Computed properties of HfSn3S5Te3 (P3m1)

This crystal was modelled from ZrSn3S5Te3 (P3m1; itself made from SnS2 by substitution) by replacing Zr by Hf.

How was it computed?
VASP relaxed the cell in r2SCAN+D3(BJ), with PBE PAW potentials (S, Sn_d, Te, Hf_pv), a 500 eV cutoff, Gaussian smearing of 0.1 eV. That geometry also served for the hybrid HSE06+D3(BJ) (VASP). A copy was also relaxed with rev-vdW-DF2 (VASP).

Computing times, on virtual CPUs of a shared Intel Xeon server
Method | k-points | One run
r2SCAN+D3(BJ) (VASP) | 10×10×2 | not given
r2SCAN+D3(BJ) (GPAW) | 10×10×2 | 17 min on 8 CPUs
rev-vdW-DF2 (VASP) | 10×10×2 | not given
r2SCAN+rVV10 (VASP) | 10×10×2 | not given
mBEEF (VASP) | 10×10×2 | not given
HSE06+D3(BJ) (VASP) | 10×10×2 | not given
One run is the wall time to compute the 12-atom cell from scratch, at fixed geometry with those k-points, plus any analysis of its bands, orbitals and charges, which differs between methods. HSE06+D3(BJ) (VASP) takes its exact exchange from every second k-point along each axis.

The formation energy's elemental references include the S8 molecule. HSE06+D3(BJ) tends to make a metal's bands too wide and its moments too large, so a GGA is often nearer to measurement. The density of states is a broadened average over interpolated bands, and can be 20% or more from the value at the Fermi level itself.

What does the calculation predict?
Property | r2SCAN+D3(BJ) | HSE06+D3(BJ) | rev-vdW-DF2
Formation energy (eV/atom) | −0.618 | n/a | −0.545
Volume per atom (Å³) | 26.17 | n/a | 26.08
Density of states within 0.4 eV of E_F (states/eV per atom) | 0.21 | 0.14 | 0.32

It has no band gap in r2SCAN+D3(BJ), and the states at the Fermi level are mainly Te p and Sn s. It has none in HSE06+D3(BJ) either.

Where are the atoms?
data_HfSn3S5Te3
_symmetry_space_group_name_H-M 'P3m1'
_symmetry_Int_Tables_number 156
_cell_length_a 3.791
_cell_length_b 3.791
_cell_length_c 25.231
_cell_angle_alpha 90
_cell_angle_beta 90
_cell_angle_gamma 120
loop_
_atom_site_label
_atom_site_fract_x
_atom_site_fract_y
_atom_site_fract_z
S1 0.3333 0.6667 0.9896
S2 0.3333 0.6667 0.2475
S3 0 0 0.8744
S4 0.3333 0.6667 0.5105
S5 0.3333 0.6667 0.7621
Hf1 0 0 0.5613
Sn1 0.6667 0.3333 0.3044
Sn2 0 0 0.0462
Sn3 0.6667 0.3333 0.8186
Te1 0 0 0.3789
Te2 0.6667 0.3333 0.1211
Te3 0.6667 0.3333 0.6355